Monoclinic AuSi4As2 from first principles

AuSi4As2 was modelled from AuSn4P2 (C2/m) by replacing Sn by Si, then replacing P by As.

The geometry is from r2SCAN (our DFT code, 500 eV cutoff) under symmetry constraints. Single-point runs followed with RPA@r2SCAN (VASP). Values from PBEsol (our DFT code) and the machine-learned potential PET-OMat-S follow a separate relaxation.

Computing times, on virtual CPUs of a shared AMD EPYC server
Method | k-points | One run
r2SCAN (our DFT code) | 11×7×11 | 2.3 min on 1 CPU
PBEsol (our DFT code) | 11×7×11 | 78 s on 1 CPU
mBEEF (VASP) | 11×7×11 | not given
r2SCAN+SOC (our DFT code) | 11×7×11 | 2 min on 4 CPUs
HSE03+SOC (our DFT code) | 9×6×9 | 4.8 min on 16 CPUs
HSE06 (our DFT code) | 9×6×9 | 58 s on 8 CPUs
RPA@r2SCAN (VASP) | n/a | not given
PET-OMat-S | n/a | under 1 s on 1 CPU
One run is the wall time to compute the 7-atom cell from scratch, at fixed geometry with those k-points, plus any analysis of its bands, orbitals and charges, which differs between methods. The RPA's time for a cell covers about twenty starts of its program, on the primitive cell and several k-meshes, which count as one run.

A machine-learned potential finds that this structure, once disturbed, distorts and gains at least 101 meV per atom. The RPA's numerical error is about 5 meV per atom in a crystal with a clear gap and 15 in one without, or at times three times that, so it doesn't resolve smaller differences. The density of states is a broadened average over interpolated bands, and can be 20% or more from the value at the Fermi level itself.

Property | r2SCAN | PBEsol | RPA@r2SCAN | PET-OMat-S
Formation energy (eV/atom) | 0.180 | 0.101 | 0.215 | 0.162
Volume per atom (Å³) | 19.29 | 18.78 | n/a | 19.66
Density of states at E_F (states/eV per atom) | 0.27 | 0.28 | n/a | n/a

It has no band gap in r2SCAN, and the states at the Fermi level are mainly Si p. It has none in HSE03+SOC or HSE06 either.

At 0 K, PET-OMat-S finds it unstable against strain. In r2SCAN it is unstable against its elements.

The crystal is monoclinic (C2/m). Its primitive cell in POSCAR format:
AuSi4As2
1.0
0 3.5572 0
-2.3873 0 5.6554
6.711 -1.7786 0.0043
As Si Au
2 4 1
Direct
0.3154 0.3338 0.6308
0.6846 0.6662 0.3692
0.0687 0.6875 0.1374
0.9313 0.3125 0.8626
0.361 0.7629 0.722
0.639 0.2371 0.278
0 0 0